Relaxed structures: SiO2

In SiO2, every Si atom was replaced by Ge or Sn. Each began in the structure of SiO2, and the atoms and the lattice relaxed within its symmetry.

GeO2 (P6322), unstable to distortion according to a learned potential, relaxed in PBE (VASP):
{"group": "P6_322", "cell": {"a": 5.207, "c": 9.277}, "sites": [["Ge", "4f", "1/3", "2/3", 0.0629], ["O", "2c", "1/3", "2/3", 0.25], ["O", "6g", 0, 0.3628, 0]]}

SnO2 (P6322), unstable to distortion according to a learned potential, relaxed in PBE (VASP):
{"group": "P6_322", "cell": {"a": 5.765, "c": 10.378}, "sites": [["O", "2c", "1/3", "2/3", 0.25], ["O", "6g", 0, 0.3588, 0], ["Sn", "4f", "1/3", "2/3", 0.0636]]}
